Relaxed structures: RuIrPtNiAl4

In RuIrPtNiAl4, one Pt atom in 4 was replaced by Zn, Ag or Au. All runs used one cell of 32 atoms, in which the atoms and the lattice relaxed.

Zn substituting for Pt in RuIrPtNiAl4 (Pmmm), 1 in 4, relaxed in PBEsol:
{"group": "Fmmm", "cell": {"a": 11.721, "b": 11.898, "c": 12.026}, "sites": [["Al", "32p", 0.1281, 0.1247, 0.1313], ["Al", "32p", 0.1293, 0.125, 0.367], ["Ir", "8e", 0.25, 0.25, 0], ["Ir", "8g", 0.2478, 0, 0.5], ["Ni", "8d", 0.25, 0, 0.25], ["Ni", "8f", 0.25, 0.25, 0.25], ["Pt", "4a", 0, 0, 0], ["Pt", "8h", 0, 0.2478, 0.5], ["Ru", "8c", 0, 0.25, 0.25], ["Ru", "8i", 0, 0, 0.2507], ["Zn", "4b", 0, 0, 0.5]]}

Ag substituting for Pt in RuIrPtNiAl4 (Pmmm), 1 in 4, relaxed in PBEsol:
{"group": "Fmmm", "cell": {"a": 11.731, "b": 11.966, "c": 12.004}, "sites": [["Ag", "4b", 0, 0, 0.5], ["Al", "32p", 0.1283, 0.1246, 0.1317], ["Al", "32p", 0.1306, 0.1261, 0.3658], ["Ir", "8e", 0.25, 0.25, 0], ["Ir", "8g", 0.2495, 0, 0.5], ["Ni", "8d", 0.25, 0, 0.25], ["Ni", "8f", 0.25, 0.25, 0.25], ["Pt", "4a", 0, 0, 0], ["Pt", "8h", 0, 0.2497, 0.5], ["Ru", "8c", 0, 0.25, 0.25], ["Ru", "8i", 0, 0, 0.25]]}

Au substituting for Pt in RuIrPtNiAl4 (Pmmm), 1 in 4, relaxed in PBEsol:
{"group": "Fmmm", "cell": {"a": 11.678, "b": 11.984, "c": 12.043}, "sites": [["Al", "32p", 0.1286, 0.1321, 0.1245], ["Al", "32p", 0.1309, 0.1342, 0.3731], ["Au", "4b", 0, 0, 0.5], ["Ir", "8d", 0.25, 0, 0.25], ["Ir", "8g", 0.2493, 0, 0.5], ["Ni", "8e", 0.25, 0.25, 0], ["Ni", "8f", 0.25, 0.25, 0.25], ["Pt", "4a", 0, 0, 0], ["Pt", "8i", 0, 0, 0.249], ["Ru", "8c", 0, 0.25, 0.25], ["Ru", "8h", 0, 0.2489, 0.5]]}

Au substituting for Pt in RuIrPtNiAl4 (Pmmm), 1 in 4, relaxed in r2SCAN:
{"group": "Fmmm", "cell": {"a": 11.698, "b": 11.993, "c": 12.065}, "sites": [["Al", "32p", 0.1286, 0.1321, 0.1244], ["Al", "32p", 0.131, 0.1343, 0.373], ["Au", "4b", 0, 0, 0.5], ["Ir", "8d", 0.25, 0, 0.25], ["Ir", "8g", 0.2493, 0, 0.5], ["Ni", "8e", 0.25, 0.25, 0], ["Ni", "8f", 0.25, 0.25, 0.25], ["Pt", "4a", 0, 0, 0], ["Pt", "8i", 0, 0, 0.249], ["Ru", "8c", 0, 0.25, 0.25], ["Ru", "8h", 0, 0.2488, 0.5]]}
